Relaxed structures: Cu2Ga2Se3Te

In Cu2Ga2Se3Te, one Ga atom in 8 was replaced by In, Hg or Pb. All runs used one cell of 32 atoms, in which the atoms and the lattice relaxed.

Cu2Ga2Se3Te (C2), relaxed in r2SCAN+rVV10:
{"group": "C2", "cell": {"a": 12.582, "b": 5.684, "c": 5.7, "beta": 116.45}, "sites": [["Cu", "4c", 0.1318, 0.9993, 0.8688], ["Ga", "4c", 0.1281, 0.5232, 0.388], ["Se", "2b", 0, 0.7703, 0.5], ["Se", "4c", 0.2497, 0.2639, 0.7516], ["Te", "2a", 0, 0.2499, 0]]}

In substituting for Ga in Cu2Ga2Se3Te (C2), 1 in 8, relaxed in r2SCAN:
32
Lattice="2.5675 5.7373 -5.1434 -2.5708 5.7352 5.1394 12.7239 -0.0037 0.0293" pbc="T T T"
Cu 13.331 5.722 -4.464
Se 5.117 4.367 -3.835
In 9.565 5.881 -3.114
Se 13.997 4.391 -2.559
Se 7.508 7.359 -2.542
Ga 12.114 2.958 -1.951
Ga 5.677 5.871 -1.967
Ga 12.119 8.77 -1.967
Se 3.836 1.524 -1.282
Se 3.761 7.231 -1.276
Se 10.235 4.298 -1.149
Cu 8.361 2.857 -0.672
Cu 1.951 5.732 -0.701
Cu 8.381 8.604 -0.649
Te 6.308 9.98 -0.08
Te 0.055 1.413 0.005
Te 6.364 4.303 0.008
Te 12.699 7.183 0.022
Cu 4.321 2.914 0.657
Cu 4.32 8.567 0.677
Cu 10.724 5.74 0.752
Se 9.032 1.584 1.273
Se 2.507 4.402 1.251
Se 8.901 7.242 1.302
Ga 0.633 2.997 1.996
Ga 6.994 5.861 2.008
Ga 0.63 8.732 1.991
Se -1.247 4.432 2.605
Se 5.076 7.271 2.577
Ga 3.147 5.866 3.12
Se 7.612 4.376 3.875
Cu -0.501 5.731 4.498

In substituting for Ga in Cu2Ga2Se3Te (C2), 1 in 8, relaxed in PBEsol:
32
Lattice="2.5507 5.699 -5.1028 -2.5536 5.6971 5.0993 12.6672 -0.0033 0.0429" pbc="T T T"
Cu 13.266 5.68 -4.419
Se 5.105 4.336 -3.825
In 9.519 5.845 -3.081
Se 13.932 4.389 -2.527
Se 7.476 7.336 -2.515
Ga 12.056 2.944 -1.927
Ga 5.654 5.832 -1.948
Ga 12.06 8.711 -1.94
Se 3.804 1.514 -1.244
Se 3.732 7.181 -1.241
Se 10.173 4.272 -1.108
Cu 8.326 2.833 -0.658
Cu 1.945 5.69 -0.693
Cu 8.346 8.543 -0.634
Te 6.28 9.894 -0.071
Te 0.055 1.387 0.004
Te 6.338 4.254 0.015
Te 12.642 7.115 0.036
Cu 4.302 2.893 0.658
Cu 4.3 8.505 0.677
Cu 10.674 5.697 0.76
Se 9.005 1.568 1.25
Se 2.51 4.373 1.224
Se 8.876 7.193 1.279
Ga 0.632 2.98 1.983
Ga 6.965 5.824 2.001
Ga 0.629 8.676 1.977
Se -1.241 4.426 2.587
Se 5.057 7.247 2.563
Ga 3.136 5.831 3.102
Se 7.568 4.345 3.878
Cu -0.492 5.69 4.465

In substituting for Ga in Cu2Ga2Se3Te (C2), 1 in 8, relaxed in r2SCAN+rVV10:
32
Lattice="2.555 5.7096 -5.1176 -2.5581 5.7074 5.1136 12.6638 -0.0035 0.0302" pbc="T T T"
Cu 13.265 5.692 -4.442
Se 5.096 4.345 -3.818
In 9.52 5.856 -3.095
Se 13.93 4.374 -2.546
Se 7.471 7.329 -2.53
Ga 5.65 5.843 -1.956
Ga 12.063 8.73 -1.957
Ga 12.057 2.944 -1.941
Se 3.817 1.518 -1.272
Se 3.74 7.196 -1.267
Se 10.186 4.277 -1.138
Cu 8.323 2.84 -0.67
Cu 1.942 5.702 -0.699
Cu 8.345 8.561 -0.645
Te 6.279 9.93 -0.078
Te 0.057 1.402 0.005
Te 6.336 4.279 0.009
Te 12.638 7.146 0.022
Cu 4.298 2.9 0.652
Cu 4.297 8.523 0.674
Cu 10.67 5.71 0.751
Se 2.496 4.382 1.242
Se 8.993 1.577 1.264
Se 8.86 7.207 1.293
Ga 0.63 2.983 1.986
Ga 6.961 5.833 1.999
Ga 0.627 8.69 1.981
Se -1.24 4.416 2.594
Se 5.053 7.239 2.563
Ga 3.133 5.838 3.104
Se 7.574 4.355 3.859
Cu -0.491 5.701 4.478

In substituting for Ga in Cu2Ga2Se3Te (C2), 1 in 8, relaxed in HSE06:
32
Lattice="2.5789 5.7689 -5.1861 -2.5816 5.7668 5.1824 12.7422 -0.003 0.0112" pbc="T T T"
Cu 13.356 5.756 -4.511
Se 5.114 4.399 -3.845
In 9.583 5.905 -3.16
Se 14.021 4.389 -2.597
Se 7.53 7.371 -2.571
Ga 12.133 2.97 -1.98
Ga 5.688 5.903 -1.988
Ga 12.14 8.815 -1.999
Se 3.858 1.535 -1.323
Se 3.784 7.278 -1.316
Se 10.265 4.329 -1.202
Cu 8.374 2.876 -0.69
Cu 1.955 5.764 -0.712
Cu 8.396 8.653 -0.667
Te 6.318 10.057 -0.092
Te 0.054 1.445 0.008
Te 6.372 4.354 0
Te 12.72 7.249 0.004
Cu 4.329 2.925 0.662
Cu 10.74 5.772 0.74
Cu 4.326 8.618 0.682
Se 9.024 1.597 1.296
Se 2.495 4.429 1.283
Se 8.898 7.287 1.327
Ga 0.632 3.011 2.01
Ga 7.002 5.89 2.012
Ga 0.63 8.777 2.005
Se -1.253 4.432 2.625
Se 5.08 7.285 2.591
Ga 3.146 5.894 3.138
Se 7.635 4.406 3.868
Cu -0.51 5.763 4.529

Hg substituting for Ga in Cu2Ga2Se3Te (C2), 1 in 8, relaxed in r2SCAN:
32
Lattice="2.5601 5.7247 -5.1292 -2.557 5.7005 5.1037 12.7842 0.0034 0.0857" pbc="T T T"
Cu 13.396 5.728 -4.405
Se 5.14 4.356 -3.8
Hg 9.618 5.881 -3.056
Se 14.041 4.378 -2.509
Se 7.499 7.369 -2.535
Ga 12.171 8.734 -1.966
Ga 12.135 2.962 -1.878
Ga 5.707 5.883 -1.938
Se 3.865 1.525 -1.261
Se 3.746 7.195 -1.264
Se 10.287 4.278 -1.068
Cu 1.928 5.711 -0.718
Cu 8.382 8.566 -0.653
Cu 8.428 2.849 -0.63
Te 6.331 9.938 -0.054
Te 0.087 1.391 -0.005
Te 6.401 4.282 0.021
Te 12.74 7.166 0.055
Cu 4.329 2.918 0.677
Cu 4.354 8.532 0.666
Cu 10.79 5.701 0.805
Se 2.508 4.399 1.226
Se 9.12 1.587 1.281
Se 8.95 7.213 1.316
Ga 0.646 2.98 1.988
Ga 7.04 5.832 2.023
Ga 0.65 8.689 1.97
Se -1.225 4.417 2.611
Se 5.118 7.239 2.581
Ga 3.195 5.81 3.125
Se 7.661 4.35 3.891
Cu -0.444 5.697 4.491

Hg substituting for Ga in Cu2Ga2Se3Te (C2), 1 in 8, relaxed in PBEsol:
32
Lattice="2.5419 5.6857 -5.089 -2.5368 5.6584 5.0611 12.7233 0.0055 0.1024" pbc="T T T"
Cu 13.326 5.686 -4.362
Se 5.128 4.326 -3.788
Hg 9.567 5.842 -3.024
Se 13.97 4.376 -2.477
Se 7.477 7.339 -2.507
Ga 12.071 2.951 -1.851
Ga 5.686 5.844 -1.917
Ga 12.107 8.671 -1.938
Se 3.834 1.515 -1.221
Se 3.72 7.142 -1.23
Se 10.216 4.262 -1.035
Cu 1.922 5.669 -0.713
Cu 8.384 2.826 -0.62
Cu 8.358 8.505 -0.631
Te 0.084 1.366 -0.008
Te 6.372 4.231 0.028
Te 6.307 9.848 -0.041
Te 12.678 7.095 0.072
Cu 4.307 2.9 0.679
Cu 4.334 8.464 0.666
Cu 10.735 5.66 0.82
Se 2.51 4.37 1.199
Se 9.077 1.564 1.261
Se 8.923 7.163 1.295
Ga 0.647 2.96 1.975
Ga 7.01 5.793 2.015
Ga 0.652 8.629 1.955
Se -1.219 4.406 2.591
Se 5.098 7.213 2.566
Ga 3.186 5.77 3.109
Se 7.618 4.317 3.894
Cu -0.433 5.654 4.456

Hg substituting for Ga in Cu2Ga2Se3Te (C2), 1 in 8, relaxed in r2SCAN+rVV10:
32
Lattice="2.5462 5.6928 -5.1019 -2.5455 5.6716 5.0788 12.728 0.0007 0.0887" pbc="T T T"
Cu 13.335 5.69 -4.382
Se 5.119 4.33 -3.779
Hg 9.568 5.853 -3.033
Se 13.977 4.354 -2.494
Se 7.463 7.335 -2.52
Ga 12.113 8.687 -1.953
Ga 12.079 2.944 -1.866
Ga 5.681 5.85 -1.924
Se 3.848 1.517 -1.251
Se 3.725 7.155 -1.252
Se 10.238 4.256 -1.055
Cu 1.917 5.68 -0.715
Cu 8.389 2.827 -0.629
Cu 8.351 8.516 -0.644
Te 0.089 1.38 -0.006
Te 6.374 4.253 0.024
Te 6.305 9.881 -0.047
Te 12.68 7.121 0.058
Cu 4.304 2.905 0.671
Cu 4.331 8.482 0.665
Cu 10.738 5.668 0.811
Se 2.496 4.378 1.218
Se 9.082 1.573 1.273
Se 8.91 7.174 1.31
Ga 0.643 2.964 1.979
Ga 7.008 5.801 2.015
Ga 0.645 8.643 1.961
Se -1.219 4.398 2.602
Se 5.095 7.204 2.569
Ga 3.181 5.779 3.113
Se 7.626 4.325 3.877
Cu -0.434 5.665 4.473

Pb substituting for Ga in Cu2Ga2Se3Te (C2), 1 in 8, relaxed in r2SCAN:
32
Lattice="2.5787 5.768 -5.1579 -2.6038 5.7387 5.1127 12.86 -0.0279 0.0428" pbc="T T T"
Cu 13.507 5.712 -4.476
Se 5.158 4.368 -3.821
Pb 9.678 6.029 -2.964
Se 14.127 4.35 -2.567
Se 7.35 7.514 -2.515
Ga 5.646 5.909 -1.956
Ga 12.279 8.814 -2.03
Ga 12.273 2.872 -1.933
Se 3.894 1.529 -1.303
Se 3.713 7.252 -1.275
Se 10.392 4.124 -1.045
Cu 8.415 2.823 -0.713
Cu 1.899 5.753 -0.732
Cu 8.427 8.651 -0.637
Te 6.343 10.027 -0.096
Te 0.129 1.36 0.006
Te 6.415 4.295 -0.025
Te 12.78 7.188 -0.032
Cu 4.32 2.95 0.631
Cu 4.358 8.606 0.643
Cu 10.842 5.699 0.736
Se 9.296 1.649 1.173
Se 2.484 4.429 1.208
Se 8.989 7.206 1.263
Ga 0.618 8.733 1.94
Ga 0.637 2.99 1.985
Ga 7.065 5.838 1.982
Se 5.12 7.244 2.514
Se -1.215 4.462 2.605
Ga 3.176 5.855 3.089
Se 7.701 4.338 3.839
Cu -0.437 5.723 4.502

Pb substituting for Ga in Cu2Ga2Se3Te (C2), 1 in 8, relaxed in PBEsol:
32
Lattice="2.5609 5.7254 -5.1165 -2.5796 5.6976 5.0762 12.7927 -0.0206 0.0611" pbc="T T T"
Cu 13.426 5.672 -4.426
Se 5.145 4.337 -3.81
Pb 9.628 5.978 -2.944
Se 14.051 4.356 -2.528
Se 7.332 7.484 -2.475
Ga 12.212 8.753 -1.992
Ga 12.203 2.871 -1.901
Ga 5.627 5.866 -1.934
Se 3.859 1.519 -1.26
Se 3.69 7.198 -1.24
Se 10.312 4.111 -0.997
Cu 8.356 2.807 -0.704
Cu 1.899 5.71 -0.721
Cu 8.413 8.583 -0.614
Te 6.322 9.923 -0.091
Te 0.121 1.336 0.006
Te 6.38 4.248 -0.009
Te 12.716 7.121 -0.007
Cu 4.302 2.927 0.637
Cu 4.337 8.539 0.646
Cu 10.782 5.666 0.758
Se 9.251 1.641 1.156
Se 2.489 4.396 1.184
Se 8.961 7.162 1.254
Ga 0.622 8.674 1.932
Ga 0.638 2.971 1.973
Ga 7.034 5.804 1.983
Se 5.097 7.218 2.502
Se -1.206 4.454 2.589
Ga 3.166 5.816 3.075
Se 7.658 4.314 3.852
Cu -0.427 5.681 4.472

Pb substituting for Ga in Cu2Ga2Se3Te (C2), 1 in 8, relaxed in r2SCAN+rVV10:
32
Lattice="2.5654 5.7398 -5.1303 -2.5949 5.7077 5.0799 12.8044 -0.0328 0.0424" pbc="T T T"
Cu 13.446 5.667 -4.457
Se 5.138 4.342 -3.803
Pb 9.633 6.029 -2.91
Se 14.066 4.323 -2.555
Se 7.296 7.497 -2.5
Ga 12.225 8.765 -2.031
Ga 12.223 2.847 -1.928
Ga 5.615 5.88 -1.946
Se 3.877 1.52 -1.296
Se 3.689 7.216 -1.265
Se 10.345 4.087 -1.042
Cu 8.372 2.796 -0.719
Cu 1.886 5.724 -0.729
Cu 8.385 8.608 -0.627
Te 6.322 9.995 -0.069
Te 0.131 1.342 0.003
Te 6.389 4.264 -0.033
Te 12.714 7.141 -0.042
Cu 4.296 2.941 0.617
Cu 4.342 8.565 0.634
Cu 10.786 5.658 0.727
Se 9.259 1.627 1.153
Se 2.47 4.408 1.198
Se 8.949 7.16 1.243
Ga 0.612 8.684 1.921
Ga 0.634 2.971 1.971
Ga 7.032 5.802 1.966
Se 5.095 7.201 2.485
Se -1.208 4.443 2.586
Ga 3.165 5.82 3.076
Se 7.664 4.303 3.811
Cu -0.426 5.687 4.476

Pb substituting for Ga in Cu2Ga2Se3Te (C2), 1 in 8, relaxed in HSE06:
32
Lattice="2.5856 5.7991 -5.1937 -2.6004 5.7755 5.16 12.8566 -0.0165 0.037" pbc="T T T"
Cu 13.507 5.767 -4.503
Se 5.145 4.405 -3.817
Pb 9.704 5.995 -3.057
Se 14.115 4.359 -2.587
Se 7.419 7.498 -2.541
Ga 5.661 5.953 -1.97
Ga 12.283 8.884 -2.031
Ga 12.261 2.897 -1.931
Se 3.911 1.546 -1.337
Se 3.736 7.302 -1.31
Se 10.392 4.173 -1.057
Cu 8.385 2.869 -0.726
Cu 1.9 5.785 -0.746
Cu 8.461 8.692 -0.647
Te 6.342 10.07 -0.145
Te 0.13 1.397 0.019
Te 6.403 4.368 -0.016
Te 12.789 7.276 -0.025
Cu 4.331 2.96 0.649
Cu 4.353 8.649 0.666
Cu 10.847 5.757 0.759
Se 9.268 1.703 1.208
Se 2.474 4.455 1.239
Se 8.976 7.273 1.32
Ga 0.638 3.012 2.005
Ga 7.066 5.884 2.004
Ga 0.62 8.79 1.969
Se -1.212 4.474 2.638
Se 5.117 7.27 2.551
Ga 3.169 5.889 3.101
Se 7.719 4.393 3.852
Cu -0.427 5.761 4.548
